Relaxed structures: YSc2In3N6

In YSc2In3N6, one In atom in 6 (site 1 of 3) was replaced by Zn, Ge or Cd. All runs used one cell of 24 atoms, in which the atoms and the lattice relaxed.

YSc2In3N6 (Pmm2), relaxed in r2SCAN:
{"group": "Pmm2", "cell": {"a": 3.294, "b": 4.687, "c": 9.775}, "sites": [["In", "1a", 0, 0, 0.6641], ["In", "1d", 0.5, 0.5, 0.1659], ["In", "1d", 0.5, 0.5, 0.4943], ["N", "1b", 0, 0.5, 0.0021], ["N", "1b", 0, 0.5, 0.3311], ["N", "1b", 0, 0.5, 0.6579], ["N", "1c", 0.5, 0, 0.1707], ["N", "1c", 0.5, 0, 0.4957], ["N", "1c", 0.5, 0, 0.8466], ["Sc", "1a", 0, 0, 0.0066], ["Sc", "1a", 0, 0, 0.333], ["Y", "1d", 0.5, 0.5, 0.832]]}

YSc2In3N6 (Pmm2), relaxed in PBEsol:
{"group": "Pmm2", "cell": {"a": 3.283, "b": 4.667, "c": 9.72}, "sites": [["In", "1a", 0, 0, 0.6649], ["In", "1d", 0.5, 0.5, 0.1649], ["In", "1d", 0.5, 0.5, 0.494], ["N", "1b", 0, 0.5, 0.0004], ["N", "1b", 0, 0.5, 0.3306], ["N", "1b", 0, 0.5, 0.6583], ["N", "1c", 0.5, 0, 0.1713], ["N", "1c", 0.5, 0, 0.4957], ["N", "1c", 0.5, 0, 0.8489], ["Sc", "1a", 0, 0, 0.0064], ["Sc", "1a", 0, 0, 0.3328], ["Y", "1d", 0.5, 0.5, 0.8318]]}

YSc2In3N6 (Pmm2), relaxed in r2SCAN+SOC:
{"group": "Pmm2", "cell": {"a": 3.293, "b": 4.687, "c": 9.774}, "sites": [["In", "1b", 0, 0.5, 0.1658], ["In", "1b", 0, 0.5, 0.4943], ["In", "1c", 0.5, 0, 0.6641], ["N", "1a", 0, 0, 0.1707], ["N", "1a", 0, 0, 0.4957], ["N", "1a", 0, 0, 0.8466], ["N", "1d", 0.5, 0.5, 0.0021], ["N", "1d", 0.5, 0.5, 0.3312], ["N", "1d", 0.5, 0.5, 0.6578], ["Sc", "1c", 0.5, 0, 0.0066], ["Sc", "1c", 0.5, 0, 0.333], ["Y", "1b", 0, 0.5, 0.832]]}

Zn substituting for In (site 1 of 3) in YSc2In3N6 (Pmm2), 1 in 6, relaxed in r2SCAN:
24
Lattice="-3.2767 4.6579 0 -3.2767 -4.6579 0 3.2767 0 9.7331" pbc="T T T"
N -3.266 -2.329 0.043
N -3.287 2.329 0.043
Sc -3.277 0 0.095
Sc 0 0 0.095
Zn -1.638 -2.329 1.558
In -1.638 2.329 1.61
N -4.915 0.01 1.665
N -1.638 -0.01 1.665
N -3.276 -2.329 3.209
Sc -3.277 0 3.22
Sc 0 0 3.22
N -3.277 2.329 3.209
In -1.638 -2.329 4.767
N -4.915 0.005 4.824
N -1.638 -0.005 4.824
In -1.638 2.329 4.81
N 0.001 -2.329 6.4
N -0.001 2.329 6.4
In -3.277 0 6.472
In 0 0 6.472
Y -1.638 -2.329 8.104
Y -1.638 2.329 8.143
N -1.638 -0.003 8.243
N 1.638 0.003 8.243

Zn substituting for In (site 1 of 3) in YSc2In3N6 (Pmm2), 1 in 6, relaxed in PBEsol:
24
Lattice="-3.2648 4.6349 0 -3.2648 -4.6349 0 3.2648 0 9.6781" pbc="T T T"
N -3.252 -2.317 0.03
N -3.277 2.317 0.03
Sc -3.265 0 0.096
Sc 0 0 0.096
Zn -1.632 -2.317 1.537
In -1.632 2.317 1.592
N -4.897 0.018 1.662
N -1.632 -0.018 1.662
N -3.261 -2.317 3.181
Sc -3.265 0 3.199
Sc 0 0 3.199
N -3.268 2.317 3.181
In -1.632 -2.317 4.735
N -4.897 0.004 4.796
N -1.632 -0.004 4.796
In -1.632 2.317 4.776
N 0 -2.317 6.368
In -3.265 0 6.442
In 0 0 6.442
N 0 2.317 6.368
Y -1.632 -2.317 8.058
Y -1.632 2.317 8.093
N -1.632 -0.004 8.221
N 1.632 0.004 8.221

Zn substituting for In (site 1 of 3) in YSc2In3N6 (Pmm2), 1 in 6, relaxed in r2SCAN+SOC:
24
Lattice="-3.2755 4.6598 0 -3.2755 -4.6598 0 3.2755 0 9.7297" pbc="T T T"
N -3.265 -2.33 0.044
N -3.286 2.33 0.044
Sc -3.275 0 0.095
Sc 0 0 0.095
Zn -1.638 -2.33 1.557
In -1.638 2.33 1.61
N -4.913 0.009 1.664
N -1.638 -0.009 1.664
N -3.274 -2.33 3.208
Sc -3.275 0 3.218
Sc 0 0 3.218
N -3.276 2.33 3.208
In -1.638 -2.33 4.765
N -4.913 0.005 4.823
N -1.638 -0.005 4.823
In -1.638 2.33 4.808
N 0.001 -2.33 6.398
N -0.001 2.33 6.398
In -3.275 0 6.469
In 0 0 6.469
Y -1.638 -2.33 8.101
Y -1.638 2.33 8.14
N -1.638 -0.003 8.238
N 1.638 0.003 8.238

Ge substituting for In (site 1 of 3) in YSc2In3N6 (Pmm2), 1 in 6, relaxed in r2SCAN:
24
Lattice="-3.2744 4.6707 0 -3.2744 -4.6707 0 3.2744 0 9.7585" pbc="T T T"
N -3.221 -2.335 0.079
Sc -3.274 0 0.083
Sc 0 0 0.083
N -3.327 2.335 0.079
Ge -1.637 -2.335 1.589
In -1.637 2.335 1.627
N -1.637 -0.085 1.657
N -4.912 0.085 1.657
N -3.259 -2.335 3.187
Sc -3.274 0 3.238
Sc 0 0 3.238
N -3.29 2.335 3.187
In -1.637 -2.335 4.796
N -4.912 0.012 4.832
N -1.637 -0.012 4.832
In -1.637 2.335 4.826
N -0.002 -2.335 6.427
N 0.002 2.335 6.427
In -3.274 0 6.482
In 0 0 6.482
Y -1.637 -2.335 8.12
Y -1.637 2.335 8.128
N -1.637 -0.013 8.265
N 1.637 0.013 8.265

Ge substituting for In (site 1 of 3) in YSc2In3N6 (Pmm2), 1 in 6, relaxed in PBEsol:
24
Lattice="-3.2613 4.6471 0 -3.2613 -4.6471 0 3.2613 0 9.7052" pbc="T T T"
N -3.209 -2.324 0.063
Sc -3.261 0 0.078
Sc 0 0 0.078
N -3.314 2.324 0.063
Ge -1.631 -2.324 1.592
In -1.631 2.324 1.603
N -1.631 -0.111 1.654
N -4.892 0.111 1.654
N -3.236 -2.324 3.156
Sc -3.261 0 3.219
Sc 0 0 3.219
N -3.286 2.324 3.156
In -1.631 -2.324 4.775
N -4.892 0.005 4.803
N -1.631 -0.005 4.803
In -1.631 2.324 4.792
N -0.002 -2.324 6.395
N 0.002 2.324 6.395
In -3.261 0 6.455
In 0 0 6.455
Y -1.631 -2.324 8.08
Y -1.631 2.324 8.083
N -1.631 -0.012 8.239
N 1.631 0.012 8.239

Ge substituting for In (site 1 of 3) in YSc2In3N6 (Pmm2), 1 in 6, relaxed in r2SCAN+SOC:
24
Lattice="-3.275 4.669 0 -3.275 -4.669 0 3.275 0 9.7583" pbc="T T T"
N -3.221 -2.335 0.078
Sc -3.275 0 0.081
Sc 0 0 0.081
N -3.328 2.335 0.078
Ge -1.637 -2.335 1.58
In -1.637 2.335 1.628
N -1.637 -0.089 1.656
N -4.912 0.089 1.656
N -3.268 -2.335 3.196
Sc -3.275 0 3.239
Sc 0 0 3.239
N -3.282 2.335 3.196
In -1.637 -2.335 4.794
N -4.912 0.012 4.833
N -1.637 -0.012 4.833
In -1.637 2.335 4.826
N -0.003 -2.335 6.428
N 0.003 2.335 6.428
In -3.275 0 6.48
In 0 0 6.48
Y -1.637 -2.335 8.119
Y -1.637 2.335 8.125
N -1.637 -0.012 8.264
N 1.637 0.012 8.264

Cd substituting for In (site 1 of 3) in YSc2In3N6 (Pmm2), 1 in 6, relaxed in r2SCAN:
24
Lattice="-3.3016 4.6839 0 -3.3016 -4.6839 0 3.3016 0 9.7908" pbc="T T T"
Sc -3.302 0 0.061
Sc 0 0 0.061
Cd -1.651 -2.342 1.61
In -1.651 2.342 1.613
N -4.952 -0.056 1.68
N -1.651 0.056 1.68
N -3.342 -2.342 3.288
Sc -3.302 0 3.256
Sc 0 0 3.256
N -3.261 2.342 3.288
In -1.651 -2.342 4.824
N -1.651 -4.662 4.86
N -1.651 -0.022 4.86
In -1.651 2.342 4.857
N 0.007 -2.342 6.437
N -0.007 2.342 6.437
In -3.302 0 6.505
In 0 0 6.505
Y -1.651 -2.342 8.128
Y -1.651 2.342 8.173
N -1.651 0.003 8.284
N 1.651 -0.003 8.284
N -0.033 -2.342 9.772
N 0.033 2.342 9.772

Cd substituting for In (site 1 of 3) in YSc2In3N6 (Pmm2), 1 in 6, relaxed in PBEsol:
24
Lattice="-3.2886 4.6623 0 -3.2886 -4.6623 0 3.2886 0 9.7301" pbc="T T T"
Sc -3.289 0 0.06
Sc 0 0 0.06
Cd -1.644 -2.331 1.587
In -1.644 2.331 1.594
N -4.933 -0.05 1.676
N -1.644 0.05 1.676
Sc -3.289 0 3.232
Sc 0 0 3.232
N -3.326 -2.331 3.258
N -3.251 2.331 3.258
N -1.644 -4.642 4.829
In -1.644 -2.331 4.79
N -1.644 -0.02 4.829
In -1.644 2.331 4.823
N 0.006 -2.331 6.402
N -0.006 2.331 6.402
In -3.289 0 6.473
In 0 0 6.473
Y -1.644 -2.331 8.076
Y -1.644 2.331 8.12
N -1.644 0.003 8.256
N 1.644 -0.003 8.256
N -0.03 -2.331 9.7
N 0.03 2.331 9.7

Cd substituting for In (site 1 of 3) in YSc2In3N6 (Pmm2), 1 in 6, relaxed in r2SCAN+SOC:
24
Lattice="-3.3008 4.6845 0 -3.3008 -4.6845 0 3.3008 0 9.788" pbc="T T T"
Sc -3.301 0 0.062
Sc 0 0 0.062
Cd -1.65 -2.342 1.609
In -1.65 2.342 1.612
N -4.951 -0.056 1.678
N -1.65 0.056 1.678
N -3.341 -2.342 3.287
Sc -3.301 0 3.256
Sc 0 0 3.256
N -3.261 2.342 3.287
In -1.65 -2.342 4.823
N -1.65 -4.663 4.858
N -1.65 -0.022 4.858
In -1.65 2.342 4.856
N 0.007 -2.342 6.436
N -0.007 2.342 6.436
In -3.301 0 6.504
In 0 0 6.504
Y -1.65 -2.342 8.126
Y -1.65 2.342 8.17
N -1.65 0.003 8.28
N 1.65 -0.003 8.28
N -0.032 -2.342 9.77
N 0.032 2.342 9.77
